Crystal record: PtZr2S3Se3 (R3)

This crystal was built from HfZr2S3Se3 (R3; itself made from ZrSSe by substitution) by replacing Hf by Pt.

Method
r2SCAN+D3(BJ): meta-GGA DFT (VASP), gave the structure
HSE06+D3(BJ): hybrid DFT (VASP), at the r2SCAN+D3(BJ) geometry
rev-vdW-DF2: plane-wave DFT (VASP), relaxed for itself

Computing times, on virtual CPUs of a shared Intel Xeon server
Method | k-points | One run
r2SCAN+D3(BJ) (VASP) | 6×6×6 | 2.8 min on 4 CPUs
rev-vdW-DF2 (VASP) | 6×6×6 | 2.3 min on 6 CPUs
r2SCAN+rVV10 (VASP) | 6×6×6 | 6.7 min on 2 CPUs
B3LYP (VASP) | 3×3×3 | 5.2 min on 8 CPUs
HSE06+D3(BJ) (VASP) | 6×6×6 | 30 min on 16 CPUs
One run is the wall time to compute the 9-atom cell from scratch, at fixed geometry with those k-points, plus any analysis of its bands, orbitals and charges, which differs between methods. HSE06+D3(BJ) (VASP) takes its exact exchange from every second k-point along each axis.

Spin-orbit coupling is left out of the properties listed below, though the crystal holds Pt. The formation energy's elemental references include the S8 molecule. Optical values are for the mean permittivity over polarisations, from direct transitions, broadened by 0.1 eV or more, and lack excitons, local fields and phonons. They have a k-mesh of their own (8×8×8), which can leave them a few per cent off. For HSE06+D3(BJ) they come from the transitions of r2SCAN+D3(BJ), all moved by the difference between the direct gaps, which can jump by a few tenths of an eV where that gap changes its k-point or its bands. The onset of absorption is not the band gap. In tests on known crystals, it was typically 23% too low in PBEsol and 8% too low in r2SCAN, but 9% too high with the hybrid HSE06.

Structure
The crystal is trigonal (R3). Its primitive cell in POSCAR format:
PtZr2S3Se3
1.0
3.1379 -1.8117 6.0668
0 3.6234 6.0668
-3.1379 -1.8117 6.0668
S Se Zr Pt
3 3 2 1
Direct
0.4315 0.0609 0.7484
0.7484 0.4315 0.0609
0.0609 0.7484 0.4315
0.5802 0.9029 0.2626
0.9029 0.2626 0.5802
0.2626 0.5802 0.9029
0.0065 0.0065 0.0065
0.3409 0.3409 0.3409
0.6661 0.6661 0.6661

Properties
Band gap (eV): r2SCAN+D3(BJ) gives 1.14, HSE06+D3(BJ) gives 1.54, rev-vdW-DF2 gives 0.80
Formation energy (eV/atom): r2SCAN+D3(BJ) gives −1.224, rev-vdW-DF2 gives −1.094
Volume per atom (Å³): r2SCAN+D3(BJ) gives 22.99, rev-vdW-DF2 gives 22.76
Onset of strong absorption (10 per μm), in eV: r2SCAN+D3(BJ) gives 1.44, HSE06+D3(BJ) gives 1.93, rev-vdW-DF2 gives 1.12

In r2SCAN+D3(BJ) the gap is indirect; the valence edge is mainly Se p and S p. The hybrid B3LYP in the program VASP disagrees on the band gap, giving 2.00 eV.

Stability
At 0 K, the machine-learned potential MACE-MPA-0+D3(BJ) finds no imaginary vibration in a supercell of 72 atoms.